Relaxed structures: Sc6Al2CN

A uniaxial stress strained Sc6Al2CN along [111]. Positive strain is tensile. The atoms and the rest of the lattice relaxed, so that the only stress is the imposed one.

Sc6Al2CN (Fm-3m), relaxed in r2SCAN+rVV10 (VASP):
{"group": "Fm-3m", "cell": {"a": 8.901}, "sites": [["Al", "8c", 0.25, 0.25, 0.25], ["C", "4a", 0, 0, 0], ["N", "4b", 0, 0, 0.5], ["Sc", "24e", 0, 0, 0.2508]]}

Sc6Al2CN (Fm-3m), relaxed in MS1 (VASP):
{"group": "Fm-3m", "cell": {"a": 8.959}, "sites": [["Al", "8c", 0.25, 0.25, 0.25], ["C", "4a", 0, 0, 0], ["N", "4b", 0, 0, 0.5], ["Sc", "24e", 0, 0, 0.2511]]}

Sc6Al2CN (Fm-3m), -2.4% uniaxial strain along [111], relaxed in r2SCAN (our DFT code):
{"group": "R-3m", "cell": {"a": 6.324, "c": 15.051}, "sites": [["Al", "6c", 0, 0, 0.2498], ["C", "3a", 0, 0, 0], ["N", "3b", 0, 0, 0.5], ["Sc", "18h", 0.0014, 0.5007, 0.2497]]}

Sc6Al2CN (Fm-3m), -2.4% uniaxial strain along [111], relaxed in PBEsol (our DFT code):
{"group": "R-3m", "cell": {"a": 6.278, "c": 14.936}, "sites": [["Al", "6c", 0, 0, 0.2498], ["C", "3a", 0, 0, 0], ["N", "3b", 0, 0, 0.5], ["Sc", "18h", 0.0015, 0.5007, 0.2497]]}

Sc6Al2CN (Fm-3m), -2.4% uniaxial strain along [111], relaxed in r2SCAN+rVV10 (VASP):
{"group": "R-3m", "cell": {"a": 6.323, "c": 15.048}, "sites": [["Al", "6c", 0, 0, 0.2498], ["C", "3a", 0, 0, 0], ["N", "3b", 0, 0, 0.5], ["Sc", "18h", 0.0013, 0.5006, 0.2498]]}

Sc6Al2CN (Fm-3m), -2.4% uniaxial strain along [111], relaxed in MS1 (VASP):
{"group": "R-3m", "cell": {"a": 6.365, "c": 15.144}, "sites": [["Al", "6c", 0, 0, 0.2497], ["C", "3a", 0, 0, 0], ["N", "3b", 0, 0, 0.5], ["Sc", "18h", 0.0019, 0.501, 0.2498]]}

Sc6Al2CN (Fm-3m), -1.2% uniaxial strain along [111], relaxed in r2SCAN (our DFT code):
{"group": "R-3m", "cell": {"a": 6.309, "c": 15.236}, "sites": [["Al", "6c", 0, 0, 0.2499], ["C", "3a", 0, 0, 0], ["N", "3b", 0, 0, 0.5], ["Sc", "18h", 0.0013, 0.5006, 0.2497]]}

Sc6Al2CN (Fm-3m), -1.2% uniaxial strain along [111], relaxed in PBEsol (our DFT code):
{"group": "R-3m", "cell": {"a": 6.262, "c": 15.12}, "sites": [["Al", "6c", 0, 0, 0.2499], ["C", "3a", 0, 0, 0], ["N", "3b", 0, 0, 0.5], ["Sc", "18h", 0.0014, 0.5007, 0.2497]]}

Sc6Al2CN (Fm-3m), -1.2% uniaxial strain along [111], relaxed in r2SCAN+rVV10 (VASP):
{"group": "R-3m", "cell": {"a": 6.308, "c": 15.233}, "sites": [["Al", "6c", 0, 0, 0.2499], ["C", "3a", 0, 0, 0], ["N", "3b", 0, 0, 0.5], ["Sc", "18h", 0.0012, 0.5006, 0.2497]]}

Sc6Al2CN (Fm-3m), -1.2% uniaxial strain along [111], relaxed in MS1 (VASP):
{"group": "R-3m", "cell": {"a": 6.35, "c": 15.33}, "sites": [["Al", "6c", 0, 0, 0.2498], ["C", "3a", 0, 0, 0], ["N", "3b", 0, 0, 0.5], ["Sc", "18h", 0.0017, 0.5009, 0.2497]]}

Sc6Al2CN (Fm-3m), +1.2% uniaxial strain along [111], relaxed in r2SCAN (our DFT code):
{"group": "R-3m", "cell": {"a": 6.282, "c": 15.606}, "sites": [["Al", "6c", 0, 0, 0.2501], ["C", "3a", 0, 0, 0], ["N", "3b", 0, 0, 0.5], ["Sc", "18h", 0.0011, 0.5006, 0.2497]]}

Sc6Al2CN (Fm-3m), +1.2% uniaxial strain along [111], relaxed in PBEsol (our DFT code):
{"group": "R-3m", "cell": {"a": 6.234, "c": 15.487}, "sites": [["Al", "6c", 0, 0, 0.2501], ["C", "3a", 0, 0, 0], ["N", "3b", 0, 0, 0.5], ["Sc", "18h", 0.0012, 0.5006, 0.2496]]}

Sc6Al2CN (Fm-3m), +1.2% uniaxial strain along [111], relaxed in r2SCAN+rVV10 (VASP):
{"group": "R-3m", "cell": {"a": 6.281, "c": 15.603}, "sites": [["Al", "6c", 0, 0, 0.2501], ["C", "3a", 0, 0, 0], ["N", "3b", 0, 0, 0.5], ["Sc", "18h", 0.0011, 0.5005, 0.2497]]}

Sc6Al2CN (Fm-3m), +1.2% uniaxial strain along [111], relaxed in MS1 (VASP):
{"group": "R-3m", "cell": {"a": 6.322, "c": 15.702}, "sites": [["Al", "6c", 0, 0, 0.2501], ["C", "3a", 0, 0, 0], ["N", "3b", 0, 0, 0.5], ["Sc", "18h", 0.0014, 0.5007, 0.2495]]}

Sc6Al2CN (Fm-3m), +2.4% uniaxial strain along [111], relaxed in r2SCAN (our DFT code):
{"group": "R-3m", "cell": {"a": 6.27, "c": 15.791}, "sites": [["Al", "6c", 0, 0, 0.2502], ["C", "3a", 0, 0, 0], ["N", "3b", 0, 0, 0.5], ["Sc", "18h", 0.0011, 0.5005, 0.2497]]}

Sc6Al2CN (Fm-3m), +2.4% uniaxial strain along [111], relaxed in PBEsol (our DFT code):
{"group": "R-3m", "cell": {"a": 6.221, "c": 15.671}, "sites": [["Al", "6c", 0, 0, 0.2502], ["C", "3a", 0, 0, 0], ["N", "3b", 0, 0, 0.5], ["Sc", "18h", 0.0012, 0.5006, 0.2496]]}

Sc6Al2CN (Fm-3m), +2.4% uniaxial strain along [111], relaxed in r2SCAN+rVV10 (VASP):
{"group": "R-3m", "cell": {"a": 6.269, "c": 15.788}, "sites": [["Al", "6c", 0, 0, 0.2502], ["C", "3a", 0, 0, 0], ["N", "3b", 0, 0, 0.5], ["Sc", "18h", 0.001, 0.5005, 0.2497]]}

Sc6Al2CN (Fm-3m), +2.4% uniaxial strain along [111], relaxed in MS1 (VASP):
{"group": "R-3m", "cell": {"a": 6.308, "c": 15.889}, "sites": [["Al", "6c", 0, 0, 0.2502], ["C", "3a", 0, 0, 0], ["N", "3b", 0, 0, 0.5], ["Sc", "18h", 0.0013, 0.5006, 0.2494]]}

Sc6Al2CN (Fm-3m), +2.4% uniaxial strain along [111], other dimensions held, relaxed in r2SCAN (our DFT code):
{"group": "R-3m", "cell": {"a": 6.295, "c": 15.791}, "sites": [["Al", "6c", 0, 0, 0.2501], ["C", "3a", 0, 0, 0], ["N", "3b", 0, 0, 0.5], ["Sc", "18h", 0.0011, 0.5005, 0.2497]]}

Sc6Al2CN (Fm-3m), +2.4% uniaxial strain along [111], other dimensions held, relaxed in PBEsol (our DFT code):
{"group": "R-3m", "cell": {"a": 6.248, "c": 15.671}, "sites": [["Al", "6c", 0, 0, 0.2501], ["C", "3a", 0, 0, 0], ["N", "3b", 0, 0, 0.5], ["Sc", "18h", 0.0012, 0.5006, 0.2496]]}

Sc6Al2CN (Fm-3m), +2.4% uniaxial strain along [111], other dimensions held, relaxed in r2SCAN+rVV10 (VASP):
{"group": "R-3m", "cell": {"a": 6.294, "c": 15.788}, "sites": [["Al", "6c", 0, 0, 0.2501], ["C", "3a", 0, 0, 0], ["N", "3b", 0, 0, 0.5], ["Sc", "18h", 0.001, 0.5005, 0.2497]]}

Sc6Al2CN (Fm-3m), +2.4% uniaxial strain along [111], other dimensions held, relaxed in MS1 (VASP):
{"group": "R-3m", "cell": {"a": 6.334, "c": 15.889}, "sites": [["Al", "6c", 0, 0, 0.2502], ["C", "3a", 0, 0, 0], ["N", "3b", 0, 0, 0.5], ["Sc", "18h", 0.0014, 0.5007, 0.2494]]}
